Relaxed structures: SrAlNbO5

One point defect at a time was put into SrAlNbO5: Al vacancy; Sr interstitial. The perfect cell has 32 atoms. Its lattice was held, and the atoms relaxed.

A neutral Al vacancy in SrAlNbO5 (C2/c), 32-atom cell, spin-polarized, relaxed in r2SCAN:
31
Lattice="6.8698 0 0.0332 -0.344 -4.5681 -6.7772 -0.344 4.5681 -6.7772" pbc="T T T"
O 5.493 -0.578 -11.783
O 2.864 -0.621 -10.857
Nb 4.555 -0.026 -10.188
O -0.321 0.451 -10.026
O 4.966 -1.796 -9.374
Al 3.864 -2.799 -8.451
Sr 0.429 -1.444 -8.467
O 3.864 0.578 -8.451
Sr 3.864 3.009 -8.451
O 2.762 -1.796 -7.527
O 4.714 -3.905 -7.376
O 6.055 2.849 -7.404
O 1.179 0.451 -6.909
Nb -0.269 4.478 -6.849
Nb 3.172 -0.026 -6.714
O 1.481 3.951 -6.17
O -0.1 -2.704 -6.06
O 3.487 1.847 -6.072
O 4.864 -0.621 -6.044
Sr 5.97 1.513 -5.27
O 2.235 -0.578 -5.118
Al 2.353 2.809 -5.129
Al 5.718 -1.759 -4.995
Sr 2.102 -3.055 -4.854
O 4.584 -2.721 -4.052
O 1.301 1.864 -4.098
O 6.591 -0.617 -3.954
Nb 1.471 -0.09 -3.308
O 2.016 -1.719 -2.72
O 3.358 0.663 -2.748
O 0.773 0.693 -1.69

A neutral Al vacancy in SrAlNbO5 (C2/c), 32-atom cell, spin-polarized, relaxed in PBEsol (doubtful):
31
Lattice="6.8628 0 0.019 -0.3296 -4.5498 -6.7655 -0.3296 4.5498 -6.7655" pbc="T T T"
O 5.516 -0.6 -11.796
O 2.932 -0.623 -10.872
Nb 4.609 -0.017 -10.149
O -0.316 0.377 -10.097
O 4.995 -1.783 -9.334
Sr 0.446 -1.408 -8.455
Al 3.877 -2.807 -8.445
O 3.877 0.584 -8.445
Sr 3.877 3.007 -8.445
O 2.759 -1.783 -7.556
O 4.736 -3.911 -7.364
O 6.069 2.843 -7.411
O 1.208 0.377 -6.812
Nb 3.145 -0.017 -6.741
O 1.478 3.959 -6.166
O 3.504 1.851 -6.109
O -0.083 -2.692 -6.025
O 4.822 -0.623 -6.018
Sr 6.004 1.484 -5.339
O 2.239 -0.6 -5.094
Al 2.374 2.805 -5.146
Al 5.71 -1.745 -4.979
Sr 2.08 -3.066 -4.785
O 1.304 1.857 -4.119
O 4.58 -2.699 -4.015
O 6.606 -0.59 -3.959
Nb 1.49 -0.046 -3.294
O 3.348 0.639 -2.761
O 2.015 -1.707 -2.713
O 0.775 0.736 -1.689
Nb 0.061 -0.046 -0.084

A neutral Al vacancy in SrAlNbO5 (C2/c), 32-atom cell, spin-polarized, relaxed in r2SCAN+D3(BJ)-ATM:
31
Lattice="6.8448 0 0.0355 -0.345 -4.556 -6.765 -0.345 4.556 -6.765" pbc="T T T"
O 5.476 -0.578 -11.759
O 2.845 -0.623 -10.829
Nb 4.536 -0.026 -10.168
O -0.317 0.463 -10.01
O 4.95 -1.794 -9.355
Sr 0.424 -1.43 -8.452
Al 3.847 -2.795 -8.434
O 3.847 0.579 -8.434
Sr 3.847 3.004 -8.434
O 2.743 -1.794 -7.513
O 4.689 -3.898 -7.353
O 6.037 2.834 -7.393
O 1.166 0.463 -6.894
Nb -0.268 4.464 -6.839
Nb 3.158 -0.026 -6.7
O 1.486 3.941 -6.169
O 3.481 1.842 -6.057
O -0.096 -2.696 -6.049
O 4.848 -0.623 -6.039
Sr 5.944 1.507 -5.255
O 2.218 -0.578 -5.109
Al 2.343 2.8 -5.12
Al 5.696 -1.756 -4.983
Sr 2.095 -3.049 -4.848
O 1.29 1.86 -4.09
O 4.557 -2.714 -4.046
O 6.553 -0.615 -3.934
Nb 1.462 -0.092 -3.299
O 2.002 -1.722 -2.71
O 3.35 0.658 -2.75
O 0.769 0.701 -1.687

A neutral Al vacancy in SrAlNbO5 (C2/c), 32-atom cell, spin-polarized, relaxed in HSE06 (doubtful):
31
Lattice="6.8886 0 0.005 -0.3171 -4.5519 -6.7572 -0.3171 4.5519 -6.7572" pbc="T T T"
O 5.533 -0.555 -11.77
O 2.911 -0.612 -10.837
Nb 4.597 -0.027 -10.194
O -0.282 0.468 -9.952
O 5.023 -1.775 -9.375
Al 3.909 -2.745 -8.443
Sr 0.465 -1.464 -8.446
O 3.909 0.557 -8.443
Sr 3.909 2.971 -8.443
O 2.795 -1.775 -7.512
O 4.722 -3.894 -7.399
O 6.087 2.85 -7.391
O 1.211 0.468 -6.94
Nb -0.229 4.451 -6.816
Nb 3.221 -0.027 -6.692
O -0.091 -2.713 -6.059
O 3.509 1.84 -6.07
O 1.484 3.929 -6.129
O 4.907 -0.612 -6.05
Sr 6.01 1.523 -5.276
O 2.285 -0.555 -5.117
Al 2.375 2.785 -5.11
Al 5.76 -1.767 -5.02
Sr 2.125 -3.028 -4.853
O 4.626 -2.712 -4.059
O 1.338 1.839 -4.075
O 6.651 -0.623 -4.001
Nb 1.476 -0.101 -3.319
O 2.049 -1.702 -2.739
O 3.414 0.658 -2.731
O 0.782 0.653 -1.689

A neutral Sr interstitial in SrAlNbO5 (C2/c), 32-atom cell, relaxed in r2SCAN:
33
Lattice="6.8698 0 0.0332 -0.344 -4.5681 -6.7772 -0.344 4.5681 -6.7772" pbc="T T T"
O 5.377 -0.35 -11.79
Sr 0.696 1.14 -11.02
O 2.755 -0.505 -10.758
O 4.521 1.914 -10.657
Nb 4.534 -0.005 -9.907
O 4.972 -1.883 -9.52
O 1.433 2.555 -9.212
O 6.328 0.494 -9.125
Al 3.844 -2.926 -8.692
Sr 0.487 -1.672 -8.45
O 3.669 0.471 -8.351
Sr 3.742 2.896 -8.386
Al 0.385 1.642 -8.145
O 2.797 -2.013 -7.625
O 6.127 2.685 -7.284
O 1.128 0.467 -7.079
Nb 2.879 -0.11 -6.422
O -0.292 -2.654 -6.18
O 1.474 4.063 -6.079
O 4.724 -0.54 -5.959
O 3.379 1.913 -6.008
Sr 3.533 -3.428 -5.817
Al 5.721 -1.569 -5.013
O 2.287 -1.417 -5.03
Sr 5.721 1.636 -5.013
Al 2.287 2.839 -5.03
O -0.151 -0.54 -4.1
O 1.194 1.913 -4.052
Nb 1.694 -0.11 -3.637
O 3.445 0.467 -2.98
O 0.904 0.471 -1.708
O 5.115 0.494 -0.901
Nb 0.039 -0.005 -0.152

A neutral Sr interstitial in SrAlNbO5 (C2/c), 32-atom cell, relaxed in PBEsol:
33
Lattice="6.8628 0 0.019 -0.3296 -4.5498 -6.7655 -0.3296 4.5498 -6.7655" pbc="T T T"
O 5.396 -0.344 -11.782
Sr 0.723 1.134 -11.005
O 2.781 -0.495 -10.749
O 4.531 1.91 -10.644
Nb 4.556 -0.003 -9.908
O 5.002 -1.883 -9.521
O 1.458 2.554 -9.211
O 6.351 0.485 -9.136
Al 3.856 -2.905 -8.684
Sr 0.501 -1.676 -8.437
Sr 3.759 2.874 -8.381
O 3.688 0.454 -8.337
Al 0.403 1.644 -8.134
O 2.802 -1.996 -7.607
O 6.12 2.667 -7.278
O 1.146 0.46 -7.072
Nb 2.896 -0.113 -6.435
O -0.272 -2.64 -6.174
O 1.479 4.055 -6.069
O 4.737 -0.521 -5.968
O 3.394 1.904 -6.018
Sr 3.536 -3.416 -5.813
Al 5.726 -1.56 -5.017
O 2.295 -1.407 -5.026
Sr 5.726 1.638 -5.017
Al 2.295 2.817 -5.026
O -0.148 -0.521 -4.085
O 1.195 1.904 -4.034
Nb 1.693 -0.113 -3.617
O 3.443 0.46 -2.981
O 0.901 0.454 -1.716
O 5.101 0.485 -0.898
Nb 0.033 -0.003 -0.144

A neutral Sr interstitial in SrAlNbO5 (C2/c), 32-atom cell, relaxed in r2SCAN+D3(BJ)-ATM:
33
Lattice="6.8448 0 0.0355 -0.345 -4.556 -6.765 -0.345 4.556 -6.765" pbc="T T T"
O 5.354 -0.347 -11.767
Sr 0.693 1.132 -10.995
O 2.735 -0.508 -10.733
O 4.493 1.91 -10.638
Nb 4.51 -0.002 -9.888
O 4.958 -1.876 -9.502
O 1.428 2.549 -9.192
O 6.298 0.497 -9.103
Al 3.828 -2.916 -8.68
Sr 0.477 -1.663 -8.434
Sr 3.73 2.893 -8.37
O 3.64 0.473 -8.335
Al 0.38 1.64 -8.125
O 2.78 -2.007 -7.613
O 6.095 2.68 -7.267
O 1.108 0.466 -7.052
Nb 2.865 -0.112 -6.411
O -0.285 -2.646 -6.167
O 1.472 4.048 -6.071
O 4.712 -0.54 -5.959
O 3.37 1.907 -5.998
Sr 3.515 -3.424 -5.81
Al 5.699 -1.565 -5.002
O 2.276 -1.42 -5.02
Sr 5.699 1.628 -5.002
Al 2.276 2.825 -5.02
O -0.159 -0.54 -4.081
O 1.183 1.907 -4.041
Nb 1.688 -0.112 -3.629
O 3.445 0.466 -2.987
O 0.913 0.473 -1.704
O 5.1 0.497 -0.901
Nb 0.043 -0.002 -0.152

A neutral Sr interstitial in SrAlNbO5 (C2/c), 32-atom cell, relaxed in HSE06:
33
Lattice="6.8886 0 0.005 -0.3171 -4.5519 -6.7572 -0.3171 4.5519 -6.7572" pbc="T T T"
O 5.441 -0.346 -11.78
Sr 0.748 1.13 -10.992
O 2.826 -0.5 -10.749
O 4.583 1.901 -10.645
Nb 4.596 -0.003 -9.898
O 5.011 -1.877 -9.516
O 1.468 2.555 -9.202
O 6.391 0.487 -9.139
Al 3.886 -2.91 -8.673
Sr 0.534 -1.67 -8.428
O 3.748 0.469 -8.354
Sr 3.776 2.882 -8.379
Al 0.424 1.642 -8.135
O 2.842 -1.997 -7.605
O 6.187 2.675 -7.287
O 1.193 0.462 -7.099
Nb 2.91 -0.11 -6.395
O -0.274 -2.651 -6.163
O 1.483 4.052 -6.058
O 3.406 1.908 -6.008
O 4.747 -0.535 -5.942
Sr 3.562 -3.422 -5.815
Al 5.758 -1.57 -5.023
O 2.313 -1.413 -5.025
Sr 5.758 1.641 -5.023
Al 2.313 2.826 -5.025
O -0.12 -0.535 -4.108
O 1.221 1.908 -4.043
Nb 1.716 -0.11 -3.655
O 3.434 0.462 -2.951
O 0.879 0.469 -1.696
O 5.125 0.487 -0.907
Nb 0.031 -0.003 -0.153
